Trigonal Ga4Al2N3As3 from first principles

Ga4Al2N3As3 was derived from In4Al2N3As3 (P3m1; itself made from InN by substitution) by replacing In by Ga.

Method
Structure relaxed by PBEsol in the program VASP. Relaxed separately: the machine-learned potential SevenNet-l3i5.

Computing times, on virtual CPUs of a shared server
Method | k-points | One run
PBEsol (VASP) | 9×9×2 | 2.1 min on 2 CPUs
LAK (VASP) | 9×9×2 | 16 min on 2 CPUs
SevenNet-l3i5 | n/a | 1.1 s on 1 CPU
One run is the wall time to compute the 12-atom cell from scratch, at fixed geometry with those k-points, plus any analysis of its bands, orbitals and charges, which differs between methods.

The density of states is a broadened average over interpolated bands, and can be 20% or more from the value at the Fermi level itself.

Structure
{"space_group": "P3m1 (No. 156)", "abc_angstrom": [3.582, 3.582, 17.703], "angles": [90, 90, 120], "sites": [["N", "1a", 0, 0, 0.0972], ["N", "1b", 0.3333, 0.6667, 0.9636], ["N", "1a", 0, 0, 0.8254], ["Al", "1b", 0.3333, 0.6667, 0.117], ["Al", "1b", 0.3333, 0.6667, 0.5161], ["As", "1b", 0.3333, 0.6667, 0.258], ["As", "1b", 0.3333, 0.6667, 0.6534], ["As", "1a", 0, 0, 0.4549], ["Ga", "1a", 0, 0, 0.9876], ["Ga", "1a", 0, 0, 0.3192], ["Ga", "1b", 0.3333, 0.6667, 0.8524], ["Ga", "1a", 0, 0, 0.7151]]}

Properties
Method | Formation energy (eV/atom) | Volume per atom (Å³) | Bulk modulus (GPa) | Density of states within 0.4 eV of E_F (states/eV per atom)
PBEsol | −0.250 | 16.39 | n/a | 0.09
SevenNet-l3i5 | −0.219 | 16.89 | 73 | n/a

It has no band gap in PBEsol.

Stability
At 0 K, SevenNet-l3i5 finds no imaginary vibration in a supercell of 48 atoms.